Relaxed structures: YNi2B2C

Films of YNi2B2C with (100) faces were cut to different thicknesses. Each has the bulk's composition, and bare surfaces. Indices refer to the conventional cell of the ordered crystal (I4/mmm). The in-plane lattice was held at the bulk's, and all atoms relaxed.

The (100) surface of YNi2B2C (I4/mmm), 3.5 Å film, relaxed in PBE (VASP):
12
Lattice="10.4095 0 0 0 3.5442 0 0 0 14.7721" pbc="T T F"
C 5.205 1.772 6.419
Ni 2.706 0 6.59
Ni 7.704 0 6.59
B 3.741 1.772 6.567
B 6.669 1.772 6.567
Y 0 1.772 6.79
Y 5.205 0 7.982
B 1.464 0 8.205
B 8.945 0 8.205
Ni 2.499 1.772 8.182
Ni 7.911 1.772 8.182
C 0 0 8.353

The (100) surface of YNi2B2C (I4/mmm), 5.3 Å film, relaxed in PBE (VASP):
18
Lattice="10.4095 0 0 0 3.5442 0 0 0 16.5442" pbc="T T F"
C 5.205 1.772 6.402
Ni 2.704 0 6.597
Ni 7.705 0 6.597
Y 0 1.772 6.608
B 3.767 1.772 6.602
B 6.642 1.772 6.602
C 0 0 8.272
B 1.518 0 8.272
Y 5.205 0 8.272
B 8.892 0 8.272
Ni 2.586 1.772 8.272
Ni 7.823 1.772 8.272
Ni 2.704 0 9.948
Ni 7.705 0 9.948
Y 0 1.772 9.936
B 3.767 1.772 9.942
B 6.642 1.772 9.942
C 5.205 1.772 10.142

The (100) surface of YNi2B2C (I4/mmm), 7.1 Å film, relaxed in PBE (VASP):
24
Lattice="10.4095 0 0 0 3.5442 0 0 0 18.3163" pbc="T T F"
C 5.205 1.772 6.403
Ni 2.711 0 6.595
Ni 7.699 0 6.595
B 3.758 1.772 6.583
B 6.651 1.772 6.583
Y 0 1.772 6.658
C 0 0 8.244
Y 5.205 0 8.203
B 1.513 0 8.259
B 8.897 0 8.259
Ni 2.606 1.772 8.281
Ni 7.803 1.772 8.281
Ni 2.599 0 10.035
Ni 7.811 0 10.035
Y 0 1.772 10.113
B 3.692 1.772 10.057
C 5.205 1.772 10.072
B 6.717 1.772 10.057
B 1.447 0 11.733
Y 5.205 0 11.658
B 8.963 0 11.733
Ni 2.494 1.772 11.722
Ni 7.915 1.772 11.722
C 0 0 11.913
